Relaxed structures: Pb7HgTe8

In Pb7HgTe8, every Hg atom was replaced by Zn or Cd. Each began in the structure of Pb7HgTe8, and the atoms and the lattice relaxed within its symmetry.

Pb7HgTe8 (Pmmm), relaxed in PBEsol:
{"group": "Pmmm", "cell": {"a": 4.518, "b": 6.428, "c": 17.989}, "sites": [["Hg", "1g", 0, 0.5, 0.5], ["Pb", "1e", 0, 0.5, 0], ["Pb", "2r", 0, 0.5, 0.2559], ["Pb", "2s", 0.5, 0, 0.1263], ["Pb", "2s", 0.5, 0, 0.3777], ["Te", "1a", 0, 0, 0], ["Te", "1c", 0, 0, 0.5], ["Te", "2q", 0, 0, 0.2513], ["Te", "2t", 0.5, 0.5, 0.1282], ["Te", "2t", 0.5, 0.5, 0.3857]]}

Pb7ZnTe8 (Pmmm), unstable to distortion according to a learned potential, relaxed in PBEsol:
{"group": "Pmmm", "cell": {"a": 4.456, "b": 6.41, "c": 18.001}, "sites": [["Pb", "1e", 0, 0.5, 0], ["Pb", "2r", 0, 0.5, 0.2593], ["Pb", "2s", 0.5, 0, 0.1269], ["Pb", "2s", 0.5, 0, 0.379], ["Te", "1a", 0, 0, 0], ["Te", "1c", 0, 0, 0.5], ["Te", "2q", 0, 0, 0.2517], ["Te", "2t", 0.5, 0.5, 0.1306], ["Te", "2t", 0.5, 0.5, 0.3954], ["Zn", "1g", 0, 0.5, 0.5]]}

Pb7ZnTe8 (Pmmm), unstable to distortion according to a learned potential, relaxed in r2SCAN:
{"group": "Pmmm", "cell": {"a": 4.512, "b": 6.503, "c": 18.273}, "sites": [["Pb", "1e", 0, 0.5, 0], ["Pb", "2r", 0, 0.5, 0.2585], ["Pb", "2s", 0.5, 0, 0.1272], ["Pb", "2s", 0.5, 0, 0.3798], ["Te", "1a", 0, 0, 0], ["Te", "1c", 0, 0, 0.5], ["Te", "2q", 0, 0, 0.2518], ["Te", "2t", 0.5, 0.5, 0.1303], ["Te", "2t", 0.5, 0.5, 0.3949], ["Zn", "1g", 0, 0.5, 0.5]]}

Pb7CdTe8 (Pmmm), relaxed in PBEsol:
{"group": "Pmmm", "cell": {"a": 4.509, "b": 6.425, "c": 18.019}, "sites": [["Cd", "1g", 0, 0.5, 0.5], ["Pb", "1e", 0, 0.5, 0], ["Pb", "2r", 0, 0.5, 0.2557], ["Pb", "2s", 0.5, 0, 0.1263], ["Pb", "2s", 0.5, 0, 0.3776], ["Te", "1a", 0, 0, 0], ["Te", "1c", 0, 0, 0.5], ["Te", "2q", 0, 0, 0.2513], ["Te", "2t", 0.5, 0.5, 0.1284], ["Te", "2t", 0.5, 0.5, 0.3875]]}

Pb7CdTe8 (Pmmm), relaxed in r2SCAN:
{"group": "Pmmm", "cell": {"a": 4.569, "b": 6.517, "c": 18.293}, "sites": [["Cd", "1g", 0, 0.5, 0.5], ["Pb", "1e", 0, 0.5, 0], ["Pb", "2r", 0, 0.5, 0.2552], ["Pb", "2s", 0.5, 0, 0.1265], ["Pb", "2s", 0.5, 0, 0.3781], ["Te", "1a", 0, 0, 0], ["Te", "1c", 0, 0, 0.5], ["Te", "2q", 0, 0, 0.2513], ["Te", "2t", 0.5, 0.5, 0.1283], ["Te", "2t", 0.5, 0.5, 0.3871]]}
